LaBiRu2O6 (R3)

LaBiRu2O6 was modelled from BiRuO3 (R3c; itself made from BiFeO3 by substitution) by replacing 50% of the Bi by La in an ordered pattern.

Structure relaxed by PBE in the program VASP. Also run on that structure: r2SCAN+rVV10 (VASP). Relaxed separately: the machine-learned potential MACE-MPA-0.

Computing times, on virtual CPUs of a shared server
Method | k-points | One run
PBE (VASP) | 7×7×7 | 2.6 min on 6 CPUs
r2SCAN+rVV10 (VASP) | 7×7×7 | 5.8 min on 8 CPUs
MACE-MPA-0 | n/a | under 1 s on 1 CPU
One run is the wall time to compute the 10-atom cell from scratch, at fixed geometry with those k-points, plus any analysis of its bands, orbitals and charges, which differs between methods.

The density of states is a broadened average over interpolated bands, and can be 20% or more from the value at the Fermi level itself. PBE often misses the gap of magnetic compounds like this one. Bulk LaBiRu2O6 was computed with parallel spins. At its relaxed geometry under PBE, one antiparallel start ends about 25 meV per magnetic atom higher, and no other order was tried.

Property | PBE | MACE-MPA-0 | r2SCAN+rVV10
Formation energy (eV/atom) | −1.535 | −1.675 | n/a
Spin moment per atom (μB) | 0.20 | n/a | 0.20
Volume per atom (Å³) | 12.60 | 12.71 | n/a
Bulk modulus (GPa) | n/a | 135 | n/a
Density of states within 0.4 eV of E_F (states/eV per atom) | 0.55 | n/a | 0.46

It has no band gap in PBE, and the states at the Fermi level are mainly Ru d.

At 0 K, MACE-MPA-0 finds no imaginary vibration in a supercell of 80 atoms.

{"space_group": "R3 (No. 146, hexagonal axes)", "abc_angstrom": [5.766, 5.766, 13.132], "angles": [90, 90, 120], "sites": [["O", "9b", 0.3607, 0.2697, 0.2114], ["O", "9b", 0.0062, 0.4129, 0.035], ["Ru", "3a", 0, 0, 0.7808], ["Ru", "3a", 0, 0, 0.2801], ["La", "3a", 0, 0, 0.5276], ["Bi", "3a", 0, 0, 0.0184]]}